Relaxed structures: ScNbO4

In ScNbO4, one Sc atom in 6 was replaced by Al, Fe or Cd. All runs used one cell of 36 atoms, in which the atoms and the lattice relaxed.

ScNbO4 (C2/m), relaxed in HSE06:
{"group": "C2/m", "cell": {"a": 12.85, "b": 3.89, "c": 6.83, "beta": 107.03}, "sites": [["Nb", "4i", 0.1011, 0, 0.719], ["O", "4i", 0.0514, 0, 0.3654], ["O", "4i", 0.1302, 0.5, 0.6987], ["O", "4i", 0.1356, 0, 0.9928], ["O", "4i", 0.2493, 0, 0.6444], ["Sc", "4i", 0.1984, 0, 0.3018]]}

Al substituting for Sc in ScNbO4 (C2/m), 1 in 6, relaxed in HSE06:
36
Lattice="-2.0118 -3.8681 6.4746 4.345 1.9337 6.4848 -6.3583 5.8034 -0.0101" pbc="T T T"
O -2.268 1.952 1.928
Al -4.404 5.802 2.003
O -3.978 3.945 2.24
O 0.042 -0.004 2.286
O -1.894 0.001 4.039
O -1.948 3.859 4.076
O -4.466 5.797 4.067
O -4.484 1.939 4.189
Sc -3.909 0.003 4.482
O 0.252 1.939 4.5
Sc -3.929 3.869 4.5
Nb -0.123 0.001 4.627
O -6.108 3.857 4.569
Nb -0.168 3.87 4.652
Nb -6.513 1.93 4.799
O -0.26 0.029 6.408
O -0.324 3.829 6.431
O -3.704 0.03 6.489
O 2.597 1.9 6.514
O -3.719 3.871 6.513
O -6.567 1.944 6.601
Nb -3.895 0.022 8.266
Nb 2.55 1.934 8.295
Nb -3.877 3.852 8.293
Sc -0.108 -0.013 8.411
O -4.404 1.937 8.438
Sc -0.132 3.883 8.432
O 2.08 -0.019 8.454
O 0.381 -2.011 8.746
O -2.111 0.077 8.834
O 0.464 1.938 8.766
O -2.119 3.804 8.884
O -0.132 0.001 10.638
O -3.932 3.873 10.667
Sc 0.418 -1.937 10.967
O -1.758 1.94 11.083

Al substituting for Sc in ScNbO4 (C2/m), 1 in 6, relaxed in PBEsol:
36
Lattice="-2.0107 -3.8723 6.4652 4.3416 1.9363 6.4753 -6.3539 5.8104 -0.0094" pbc="T T T"
O -2.267 1.952 1.931
Al -4.401 5.81 2.005
O -3.983 3.942 2.238
O 0.043 -0.003 2.283
O -1.901 0 4.037
O -4.451 5.805 4.049
O -1.954 3.862 4.069
O -4.471 1.941 4.183
Sc -3.909 0.003 4.475
O 0.251 1.942 4.483
Sc -3.928 3.872 4.496
Nb -0.115 0.001 4.611
O -6.104 3.863 4.552
Nb -0.159 3.875 4.638
Nb -6.5 1.932 4.779
O -0.247 0.032 6.408
O -0.322 3.83 6.433
O -3.701 0.029 6.471
O 2.583 1.897 6.493
O -3.718 3.882 6.497
O -6.557 1.948 6.595
Nb -3.901 0.02 8.263
Nb 2.536 1.936 8.292
Nb -3.883 3.86 8.293
Sc -0.107 -0.011 8.402
O -4.405 1.941 8.429
Sc -0.131 3.887 8.424
O 2.078 -0.017 8.452
O 0.373 -2.005 8.731
O -2.103 0.082 8.825
O 0.453 1.94 8.757
O -2.11 3.805 8.885
O -0.122 0.001 10.622
O -3.939 3.879 10.644
Sc 0.415 -1.936 10.949
O -1.756 1.941 11.062

Al substituting for Sc in ScNbO4 (C2/m), 1 in 6, relaxed in r2SCAN:
36
Lattice="-2.019 -3.879 6.4945 4.3479 1.9394 6.5009 -6.3687 5.8203 -0.0059" pbc="T T T"
O -2.27 1.957 1.936
Al -4.414 5.82 2.017
O -3.995 3.957 2.247
O 0.047 -0.004 2.289
O -1.902 0.001 4.052
O -1.957 3.87 4.088
O -4.468 5.814 4.072
O -4.486 1.945 4.205
Sc -3.915 0.003 4.495
O 0.247 1.945 4.506
Sc -3.937 3.88 4.514
Nb -0.123 0.001 4.642
O -6.123 3.869 4.58
Nb -0.168 3.881 4.669
Nb -6.524 1.935 4.821
O -0.257 0.031 6.437
O -3.713 0.033 6.5
O 2.588 1.899 6.52
O -0.329 3.836 6.461
O -3.732 3.886 6.525
O -6.577 1.952 6.636
Nb -3.91 0.023 8.29
Nb 2.548 1.939 8.316
Nb -3.891 3.864 8.32
Sc -0.115 -0.012 8.439
O 2.08 -0.019 8.485
O -4.422 1.944 8.468
Sc -0.14 3.895 8.46
O 0.367 -2.017 8.768
O 0.452 1.943 8.792
O -2.116 0.084 8.862
O -2.124 3.809 8.917
O -0.131 0.001 10.671
O -3.949 3.884 10.698
Sc 0.413 -1.941 10.995
O -1.768 1.946 11.117

Fe substituting for Sc in ScNbO4 (C2/m), 1 in 6, spin-polarized, relaxed in HSE06:
36
Lattice="-2.021 -3.878 6.5025 4.3755 1.9387 6.516 -6.3968 5.817 -0.0138" pbc="T T T"
O -2.286 1.948 1.948
Fe -4.472 5.816 1.951
O -0.022 -0.001 2.343
O -3.948 3.922 2.278
O -1.922 0 4.083
O -1.947 3.875 4.109
O -4.507 1.942 4.189
O -4.509 5.815 4.182
Sc -3.938 0.001 4.516
O 0.252 1.942 4.541
Sc -3.948 3.883 4.525
O -6.146 3.869 4.561
Nb -0.142 0 4.671
Nb -6.554 1.937 4.724
Nb -0.163 3.878 4.675
O -3.745 0.009 6.528
O -0.283 0.01 6.453
O -6.638 1.941 6.528
O -3.744 3.875 6.542
O -0.299 3.867 6.459
O 2.627 1.932 6.555
Nb -3.894 0.012 8.311
Nb 2.535 1.94 8.339
Nb -3.885 3.867 8.324
Sc -0.099 -0.009 8.462
O 2.093 -0.01 8.477
O -4.324 1.939 8.467
Sc -0.11 3.887 8.468
O 0.438 -1.984 8.805
O 0.465 1.94 8.808
O -2.109 0.025 8.877
O -2.112 3.856 8.911
O -0.13 -0.002 10.689
O -3.957 3.879 10.666
Sc 0.425 -1.946 11.035
O -1.763 1.943 11.083

Fe substituting for Sc in ScNbO4 (C2/m), 1 in 6, spin-polarized, relaxed in PBEsol:
36
Lattice="-2.0182 -3.8803 6.4931 4.3708 1.9397 6.507 -6.3895 5.8206 -0.0142" pbc="T T T"
Fe -4.49 5.818 1.919
O -2.284 1.949 1.953
O -0.013 -0.005 2.345
O -3.95 3.93 2.278
O -1.926 0 4.073
O -1.951 3.876 4.102
O -4.49 1.945 4.175
O -4.498 5.818 4.197
Sc -3.931 0.001 4.508
O 0.249 1.944 4.528
Sc -3.943 3.89 4.516
O -6.142 3.87 4.551
Nb -0.131 0.001 4.661
Nb -6.535 1.938 4.693
Nb -0.153 3.88 4.659
O -3.747 0.011 6.508
O -0.283 0.01 6.458
O -6.623 1.94 6.526
O 2.623 1.936 6.536
O -3.743 3.872 6.523
O -0.293 3.872 6.46
Nb -3.898 0.016 8.309
Nb 2.519 1.941 8.336
Nb -3.891 3.866 8.321
Sc -0.097 -0.012 8.455
O 2.089 -0.009 8.47
O -4.302 1.941 8.468
Sc -0.105 3.893 8.457
O 0.43 -1.991 8.793
O 0.454 1.941 8.796
O -2.098 0.022 8.871
O -2.1 3.867 8.909
O -3.959 3.882 10.643
O -0.118 -0.003 10.671
Sc 0.424 -1.951 11.017
O -1.758 1.945 11.06

Fe substituting for Sc in ScNbO4 (C2/m), 1 in 6, spin-polarized, relaxed in r2SCAN:
36
Lattice="-2.0274 -3.8885 6.5235 4.379 1.9439 6.5338 -6.4068 5.8329 -0.0106" pbc="T T T"
O -2.289 1.954 1.958
Fe -4.492 5.831 1.953
O -3.961 3.936 2.288
O -0.018 -0.004 2.35
O -1.93 0 4.095
O -1.956 3.885 4.123
O -4.508 1.948 4.202
O -4.513 5.83 4.203
Sc -3.942 0.001 4.529
Sc -3.954 3.895 4.537
O 0.247 1.948 4.55
O -6.161 3.879 4.575
Nb -0.141 0.001 4.689
Nb -6.562 1.942 4.741
Nb -0.163 3.888 4.692
O -3.757 0.011 6.539
O -0.285 0.01 6.485
O -0.3 3.877 6.49
O -6.647 1.946 6.564
O 2.624 1.937 6.563
O -3.757 3.884 6.553
Nb -3.907 0.014 8.337
Nb -3.9 3.876 8.35
Nb 2.531 1.945 8.361
Sc -0.106 -0.01 8.492
O 2.093 -0.01 8.505
O -4.328 1.945 8.502
Sc -0.116 3.899 8.497
O 0.427 -1.992 8.832
O 0.454 1.945 8.834
O -2.113 0.025 8.907
O -2.116 3.87 8.942
O -0.128 -0.002 10.722
O -3.971 3.889 10.7
Sc 0.423 -1.953 11.066
O -1.772 1.949 11.115

Cd substituting for Sc in ScNbO4 (C2/m), 1 in 6, spin-polarized, relaxed in HSE06:
36
Lattice="-2.0514 -3.8836 6.5689 4.4583 1.9398 6.5868 -6.5144 5.8285 -0.0186" pbc="T T T"
Cd -4.681 5.822 1.86
O -2.351 1.932 1.962
O -3.905 3.875 2.404
O -0.223 0.015 2.532
O -4.599 1.926 4.192
O -1.944 3.82 4.193
O -2.05 -0.006 4.287
O -6.203 3.942 4.512
O -4.468 5.833 4.456
Sc -4.074 0.002 4.605
O 0.3 1.902 4.606
Nb -6.666 1.968 4.602
Sc -3.968 3.799 4.578
Nb -0.262 -0.004 4.74
Nb -0.154 3.864 4.716
O -6.823 1.977 6.342
O -0.292 -0.031 6.539
O -0.238 3.886 6.507
O -3.893 0.004 6.627
O 2.718 1.937 6.627
O -3.879 3.892 6.596
Nb -3.927 0.015 8.423
Nb 2.515 1.937 8.418
Nb -3.938 3.869 8.403
O 2.104 0.005 8.533
Sc -0.075 3.895 8.536
Sc -0.096 -0.019 8.558
O -4.156 1.947 8.58
O 0.468 1.938 8.91
O -2.122 3.962 8.912
O 0.538 -1.932 8.987
O -2.129 -0.086 8.973
O -4.011 3.956 10.673
O -0.143 0.012 10.811
O -1.817 1.927 11.101
Sc 0.51 -1.854 11.169

Cd substituting for Sc in ScNbO4 (C2/m), 1 in 6, spin-polarized, relaxed in PBEsol:
36
Lattice="-2.0519 -3.8942 6.5426 4.4337 1.9471 6.5537 -6.4878 5.8436 -0.0103" pbc="T T T"
Cd -4.599 5.843 1.944
O -2.334 1.945 1.964
O -3.902 3.853 2.355
O -0.199 0.012 2.485
O -2.02 -0.007 4.203
O -4.565 1.951 4.198
O -1.96 3.882 4.156
O -4.563 5.849 4.302
O -6.216 3.919 4.532
Sc -4.035 0 4.569
O 0.262 1.938 4.584
Nb -6.634 1.96 4.628
Sc -3.995 3.893 4.555
Nb -0.198 0.001 4.705
Nb -0.152 3.888 4.692
O -6.768 1.942 6.397
O -0.294 -0.009 6.519
O -0.262 3.91 6.5
O -3.853 -0.005 6.581
O 2.656 1.938 6.599
O -3.842 3.91 6.571
Nb -3.924 0.005 8.388
Nb 2.495 1.949 8.414
Nb -3.933 3.884 8.386
Sc -0.118 0.003 8.519
O 2.1 -0.002 8.509
O -4.169 1.95 8.534
Sc -0.101 3.893 8.508
O 0.524 -1.902 8.905
O -2.119 -0.077 8.942
O 0.437 1.946 8.884
O -2.115 3.965 8.916
O -4.023 3.917 10.657
O -0.138 -0.005 10.769
Sc 0.446 -1.939 11.125
O -1.799 1.938 11.052

Cd substituting for Sc in ScNbO4 (C2/m), 1 in 6, spin-polarized, relaxed in r2SCAN:
36
Lattice="-2.0626 -3.8997 6.5724 4.4454 1.9492 6.5796 -6.5105 5.8516 -0.007" pbc="T T T"
O -2.347 1.95 1.977
Cd -4.607 5.852 1.971
O -3.917 3.857 2.365
O -0.208 0.01 2.489
O -2.029 -0.005 4.232
O -4.591 1.951 4.222
O -1.965 3.883 4.179
O -4.57 5.858 4.299
Sc -4.051 -0.001 4.591
O 0.264 1.937 4.601
O -6.237 3.927 4.56
Sc -4.004 3.89 4.579
Nb -0.215 -0.001 4.728
Nb -6.668 1.964 4.675
Nb -0.162 3.891 4.723
O -6.798 1.952 6.443
O -0.296 -0.006 6.541
O -0.27 3.906 6.529
O -3.87 -0.007 6.611
O 2.668 1.943 6.621
O -3.849 3.912 6.599
Nb -3.936 0.006 8.415
Nb 2.505 1.949 8.431
Nb -3.939 3.89 8.41
O 2.097 -0.005 8.549
Sc -0.114 3.892 8.546
Sc -0.13 0.007 8.55
O -4.199 1.953 8.575
O 0.524 -1.904 8.94
O 0.435 1.948 8.917
O -2.137 -0.076 8.974
O -2.131 3.969 8.954
O -4.037 3.923 10.714
O -0.151 -0.004 10.814
O -1.816 1.94 11.114
Sc 0.45 -1.934 11.173
